Relaxed structures: Mg2Pb3S4Se

Films of Mg2Pb3S4Se with (11-20) faces were cut to different thicknesses. Each has the bulk's composition, and bare surfaces. Indices refer to the conventional cell of the ordered crystal (R-3m). The in-plane lattice was held at the bulk's, and all atoms relaxed.

Mg2Pb3S4Se (R-3m), relaxed in PBEsol:
{"group": "R-3m", "cell": {"a": 3.981, "c": 49.988}, "sites": [["Mg", "6c", 0, 0, 0.3975], ["Pb", "3a", 0, 0, 0], ["Pb", "6c", 0, 0, 0.205], ["S", "6c", 0, 0, 0.0915], ["S", "6c", 0, 0, 0.2965], ["Se", "3b", 0, 0, 0.5]]}

Mg2Pb3S4Se (R-3m), relaxed in r2SCAN:
{"group": "R-3m", "cell": {"a": 4.009, "c": 50.622}, "sites": [["Mg", "6c", 0, 0, 0.3975], ["Pb", "3a", 0, 0, 0], ["Pb", "6c", 0, 0, 0.2049], ["S", "6c", 0, 0, 0.0915], ["S", "6c", 0, 0, 0.2965], ["Se", "3b", 0, 0, 0.5]]}

The (11-20) surface of Mg2Pb3S4Se (R-3m), 4.0 Å film, relaxed in HSE06:
20
Lattice="16.958 0.0025 0 -0.949 6.8795 0 0 0 14.9907" pbc="T T F"
Pb 6.363 2.23 6.475
Pb -0.474 3.44 6.482
Pb 9.646 4.652 6.475
Se 8.479 0.001 6.602
S 11.711 2.219 6.645
S 4.298 4.663 6.645
S 1.573 1.124 6.663
S 14.436 5.758 6.663
Mg 13.542 0.551 7.297
Mg 2.467 6.331 7.297
Mg 2.942 2.891 7.693
Mg 13.067 3.991 7.693
S 4.773 1.223 8.345
S 14.91 2.318 8.328
S 1.099 4.564 8.328
S 11.236 5.659 8.345
Se 8.004 3.441 8.389
Pb 0 0 8.509
Pb 10.121 1.213 8.516
Pb 5.888 5.669 8.516

The (11-20) surface of Mg2Pb3S4Se (R-3m), 4.0 Å film, relaxed in PBEsol:
20
Lattice="16.8205 -0.0001 0 -0.9423 6.8313 0 0 0 14.9907" pbc="T T F"
Se 8.41 0 6.546
Pb 6.316 2.245 6.5
Pb -0.471 3.416 6.49
Pb 9.562 4.586 6.5
S 1.552 1.128 6.64
S 11.603 2.218 6.621
S 4.275 4.613 6.621
S 14.326 5.703 6.64
Mg 13.43 0.546 7.282
Mg 2.448 6.285 7.282
Mg 2.919 2.87 7.708
Mg 12.959 3.961 7.708
S 4.746 1.198 8.37
S 14.797 2.287 8.35
Se 7.939 3.416 8.445
S 1.081 4.544 8.35
S 11.132 5.634 8.37
Pb 0 0 8.5
Pb 10.033 1.171 8.491
Pb 5.845 5.66 8.491

The (11-20) surface of Mg2Pb3S4Se (R-3m), 4.0 Å film, relaxed in r2SCAN:
20
Lattice="17.0334 0.013 0 -0.9489 6.8791 0 0 0 14.9907" pbc="T T F"
Pb 6.392 2.241 6.472
Pb -0.474 3.44 6.48
Pb 9.692 4.651 6.472
Se 8.517 0.007 6.599
S 11.767 2.221 6.645
S 4.317 4.671 6.645
S 1.584 1.125 6.663
S 14.5 5.767 6.663
Mg 13.602 0.556 7.297
Mg 2.482 6.336 7.297
Mg 2.956 2.896 7.694
Mg 13.128 3.996 7.694
S 4.792 1.231 8.345
S 14.975 2.327 8.328
S 1.11 4.565 8.328
S 11.293 5.661 8.345
Se 8.042 3.446 8.392
Pb 0 0 8.511
Pb 10.167 1.212 8.519
Pb 5.918 5.68 8.519

The (11-20) surface of Mg2Pb3S4Se (R-3m), 6.0 Å film, relaxed in HSE06:
30
Lattice="16.958 0.0025 0 -0.949 6.8795 0 0 0 16.9815" pbc="T T F"
Se 8.479 0.001 6.065
Pb 6.581 1.928 6.409
Pb -0.474 3.44 6.447
Pb 9.428 4.954 6.409
S 1.804 1.39 6.618
S 12.202 2.326 6.59
S 3.807 4.556 6.59
S 14.205 5.492 6.618
Mg 13.662 0.467 6.903
Mg 2.347 6.415 6.903
Pb 0 0 8.491
S 4.93 1.076 8.491
Pb 10.507 1.419 8.491
S 15.115 2.198 8.491
Mg 2.839 2.926 8.491
Se 8.004 3.441 8.491
Mg 13.17 3.956 8.491
S 0.894 4.684 8.491
Pb 5.502 5.463 8.491
S 11.079 5.806 8.491
Mg 13.662 0.467 10.079
Mg 2.347 6.415 10.079
S 1.804 1.39 10.364
S 12.202 2.326 10.391
S 3.807 4.556 10.391
S 14.205 5.492 10.364
Pb -0.474 3.44 10.534
Pb 6.581 1.928 10.573
Pb 9.428 4.954 10.573
Se 8.479 0.001 10.916

The (11-20) surface of Mg2Pb3S4Se (R-3m), 6.0 Å film, relaxed in PBEsol:
30
Lattice="16.8205 -0.0001 0 -0.9423 6.8313 0 0 0 16.9815" pbc="T T F"
Se 8.41 0 6.187
Pb 6.492 1.961 6.408
Pb 9.386 4.87 6.408
Pb -0.471 3.416 6.461
S 1.777 1.375 6.63
S 12.048 2.363 6.592
S 3.83 4.468 6.592
S 14.102 5.456 6.63
Mg 13.522 0.49 6.908
Mg 2.356 6.341 6.908
Pb 0 0 8.491
S 4.879 1.049 8.491
Pb 10.336 1.38 8.491
S 14.962 2.167 8.491
Mg 2.857 2.897 8.491
Se 7.939 3.416 8.491
Mg 13.021 3.934 8.491
S 0.916 4.664 8.491
Pb 5.542 5.451 8.491
S 10.999 5.782 8.491
Mg 13.522 0.49 10.074
Mg 2.356 6.341 10.074
S 1.777 1.375 10.352
S 12.048 2.363 10.389
S 3.83 4.468 10.389
S 14.102 5.456 10.352
Pb -0.471 3.416 10.521
Pb 6.492 1.961 10.574
Pb 9.386 4.87 10.574
Se 8.41 0 10.794

The (11-20) surface of Mg2Pb3S4Se (R-3m), 6.0 Å film, relaxed in r2SCAN:
30
Lattice="17.0334 0.013 0 -0.9489 6.8791 0 0 0 16.9815" pbc="T T F"
Se 8.517 0.007 6.094
Pb 6.604 1.942 6.404
Pb -0.474 3.44 6.444
Pb 9.481 4.951 6.404
S 1.812 1.381 6.616
S 12.247 2.347 6.585
S 3.837 4.545 6.585
S 14.272 5.511 6.616
Mg 13.715 0.484 6.898
Mg 2.37 6.408 6.898
Pb 0 0 8.491
S 4.94 1.072 8.491
Pb 10.541 1.426 8.491
S 15.172 2.206 8.491
Mg 2.862 2.922 8.491
Se 8.042 3.446 8.491
Mg 13.222 3.97 8.491
S 0.912 4.686 8.491
Pb 5.543 5.466 8.491
S 11.145 5.821 8.491
Mg 13.715 0.484 10.084
Mg 2.37 6.408 10.084
S 1.812 1.381 10.366
S 12.247 2.347 10.396
S 3.837 4.545 10.396
S 14.272 5.511 10.366
Pb -0.474 3.44 10.537
Pb 6.604 1.942 10.577
Pb 9.481 4.951 10.577
Se 8.517 0.007 10.887

The (11-20) surface of Mg2Pb3S4Se (R-3m), 8.0 Å film, relaxed in HSE06:
40
Lattice="16.958 0.0025 0 -0.949 6.8795 0 0 0 18.9722" pbc="T T F"
Se 8.479 0.001 6.1
Pb 6.373 2.156 6.101
Pb 9.636 4.726 6.101
Pb -0.474 3.44 6.201
S 1.623 1.163 6.311
S 11.811 2.239 6.256
S 4.198 4.642 6.256
S 14.386 5.719 6.311
Mg 13.565 0.548 6.947
Mg 2.444 6.333 6.947
Mg 2.947 2.889 7.402
Mg 13.062 3.993 7.402
S 4.798 1.189 8.044
Se 8.004 3.441 7.992
S 11.211 5.693 8.044
Pb 10.148 1.208 8.107
S 14.918 2.3 8.076
S 1.091 4.582 8.076
Pb 5.861 5.674 8.107
Pb 0 0 8.213
Pb -0.474 3.44 10.759
S 1.566 1.143 10.896
Pb 6.335 2.234 10.866
S 11.685 2.253 10.928
S 4.324 4.629 10.928
Pb 9.674 4.648 10.866
S 14.443 5.739 10.896
Se 8.479 0.001 10.98
Mg 13.537 0.553 11.57
Mg 2.472 6.329 11.57
Mg 2.919 2.894 12.025
Mg 13.09 3.988 12.025
S 4.672 1.203 12.716
S 14.861 2.28 12.661
S 1.148 4.602 12.661
S 11.337 5.679 12.716
Pb 0 0 12.771
Pb 10.111 1.287 12.871
Se 8.004 3.441 12.873
Pb 5.898 5.595 12.871

The (11-20) surface of Mg2Pb3S4Se (R-3m), 8.0 Å film, relaxed in PBEsol:
40
Lattice="16.8205 -0.0001 0 -0.9423 6.8313 0 0 0 18.9722" pbc="T T F"
Se 8.41 0 6.107
Pb 6.289 2.131 6.241
Pb 9.589 4.7 6.241
S 1.641 1.202 6.403
S 11.723 2.277 6.373
Pb -0.471 3.416 6.36
S 4.155 4.554 6.373
S 14.237 5.629 6.403
Mg 13.447 0.545 7.046
Mg 2.431 6.287 7.046
Mg 2.93 2.862 7.642
Mg 12.949 3.969 7.642
Se 7.939 3.416 8.115
S 4.767 1.129 8.238
Pb 10.038 1.184 8.178
S 14.796 2.245 8.248
S 1.082 4.587 8.248
Pb 5.84 5.647 8.178
S 11.111 5.703 8.238
Pb 0 0 8.285
S 1.553 1.171 10.724
S 11.582 2.287 10.734
Pb -0.471 3.416 10.687
S 4.296 4.544 10.734
S 14.325 5.66 10.724
Pb 6.312 2.231 10.794
Pb 9.566 4.6 10.794
Se 8.41 0 10.857
Mg 13.42 0.554 11.33
Mg 2.458 6.277 11.33
Mg 2.902 2.871 11.927
Mg 12.976 3.96 11.927
Pb 0 0 12.612
S 4.626 1.138 12.599
S 14.708 2.214 12.569
S 1.17 4.617 12.569
S 11.252 5.693 12.599
Pb 10.061 1.284 12.731
Pb 5.818 5.547 12.731
Se 7.939 3.416 12.865

The (11-20) surface of Mg2Pb3S4Se (R-3m), 8.0 Å film, relaxed in r2SCAN:
40
Lattice="17.0334 0.013 0 -0.9489 6.8791 0 0 0 18.9722" pbc="T T F"
Se 8.517 0.007 6.1
Pb 6.396 2.149 6.132
Pb 9.689 4.743 6.132
S 1.649 1.176 6.349
S 11.88 2.248 6.3
Pb -0.474 3.44 6.252
S 4.205 4.644 6.3
S 14.436 5.716 6.349
Mg 13.625 0.551 6.991
Mg 2.459 6.341 6.991
Mg 2.965 2.894 7.471
Mg 13.12 3.998 7.471
Se 8.042 3.446 8.012
S 4.82 1.19 8.104
Pb 10.187 1.21 8.134
S 14.981 2.301 8.133
S 1.104 4.591 8.133
Pb 5.897 5.682 8.134
S 11.265 5.702 8.104
Pb 0 0 8.248
Pb -0.474 3.44 10.724
S 1.578 1.151 10.839
Pb 6.372 2.242 10.838
Pb 9.713 4.65 10.838
S 14.506 5.741 10.839
S 11.739 2.263 10.868
S 4.345 4.629 10.868
Se 8.517 0.007 10.96
Mg 13.594 0.559 11.501
Mg 2.49 6.333 11.501
Mg 2.934 2.902 11.981
Mg 13.151 3.991 11.981
S 14.91 2.276 12.623
S 1.174 4.616 12.623
Pb 0 0 12.72
S 4.679 1.204 12.672
S 11.405 5.688 12.672
Pb 10.163 1.304 12.84
Pb 5.921 5.588 12.84
Se 8.042 3.446 12.872
